Crystal record: RbNa2CoO3 (Pmmn)

The starting structure is that of RbNa2BO3 (Pmmn), with B replaced by Co.

VASP relaxed the atoms and the lattice in PBE+U, with PBE PAW potentials (O, Na_pv, Co, Rb_sv), a 520 eV cutoff, Gaussian smearing of 0.05 eV, U = 3.32 eV on Co d and 4×4×2 k-points along the computed cell's own vectors. r2SCAN was run once at that geometry, with no U, from the same starting spins. The spins are collinear and spin–orbit coupling is left out, so no moment has an orbital part. An atom's moment is the part within a sphere round it, so the atoms' moments needn't add up to the cell's. In a test, such moments on V to Ni lay typically 0.2 to 0.4 μB from measured ordered moments. In a test, a search of spin orders like the one below ended with antiparallel spins for three in four known antiferromagnets, and with parallel ones for seven in eight ferromagnets.

Computing times, on virtual CPUs of a shared server
Method | k-points | Work | Runs | Total CPU time
PBE+U (VASP) | 4×4×2 | 1 cell of 28 atoms, relaxed | 15 | 5.9 h
r2SCAN (VASP) | 4×4×2 | 1 cell of 28 atoms, fixed geometry | 1 | 1.8 h
A total includes any relaxation, mostly from another method's geometry, and further runs for band edges, spin states, other properties or references, whose cells and meshes can differ.

The PBE+U formation energy is against the pure elements, each relaxed by the same method but with no U on Co. It includes the fitted corrections of Wang et al. (2021) that the Materials Project uses: −0.687 eV for each O and −1.638 eV for each Co. In a test on known compounds, such values lay typically 0.05 eV per atom from measured enthalpies, and over 0.18 in one case of ten. It doesn't show whether the crystal is stable against other compounds.

The crystal is orthorhombic (Pmmn). Its 28-atom cell in extended XYZ format, in Å:
28
Lattice="6.1066 0 0 0 6.4514 0 0 0 12.3072" pbc="T T T"
O 1.598 0 3.923
O 1.455 3.226 2.23
O 3.053 0 0.535
O 0 3.226 5.618
O 4.651 3.226 2.23
O 4.509 0 3.923
O 1.598 0 10.077
O 1.455 3.226 8.384
O 3.053 0 6.689
O 0 3.226 11.772
O 4.651 3.226 8.384
O 4.509 0 10.077
Na 3.053 4.96 2.37
Na 3.053 1.491 2.37
Na 0 4.717 3.783
Na 0 1.734 3.783
Na 3.053 4.96 8.524
Na 3.053 1.491 8.524
Na 0 4.717 9.937
Na 0 1.734 9.937
Co 3.053 0 4.927
Co 0 3.226 1.226
Co 3.053 0 11.081
Co 0 3.226 7.38
Rb 3.053 3.226 5.691
Rb 0 0 0.462
Rb 3.053 3.226 11.845
Rb 0 0 6.616

Spin moments in μB, in the same order of atoms:
PBE+U: 0.31 −0.31 −0.29 0.29 −0.31 0.31 −0.31 0.31 0.29 −0.29 0.31 −0.31 −0.01 −0.01 0.01 0.01 0.01 0.01 −0.01 −0.01 2.85 −2.85 −2.85 2.85 −0.01 0.01 0.01 −0.01
r2SCAN: 0.36 −0.36 −0.33 0.33 −0.36 0.36 −0.36 0.36 0.33 −0.33 0.36 −0.36 −0.01 −0.01 0.01 0.01 0.01 0.01 −0.01 −0.01 2.79 −2.79 −2.79 2.79 −0.01 0.01 0.01 −0.01

Property | Method and value
Net spin moment of the 28-atom cell | PBE+U gives 0.00 μB, r2SCAN gives 0.00 μB
Formation energy | PBE+U gives −1.564 eV/atom
Volume | PBE+U gives 17.32 Å³ per atom

In PBE+U the state given has antiparallel spins that cancel, and a gap at the computed k-points. Its spins started with sizes of 4 μB on Co. The cell was doubled to hold this order. The crystal was first relaxed from a start with parallel spins, and two other patterns of signs were then tried at that geometry. The lower lay 2 meV per atom of Co below the first state, so it was relaxed in its turn and is the one given. The first had parallel spins, with a net moment of 16.00 μB for this cell. So small a difference leaves the true order open. The same was done from low starting moments on Co, which ended 185 meV per atom higher, with no moment on Co. The relaxation kept the symmetry of the atoms and their starting spins. Any distortions of under 0.02 Å were then averaged out.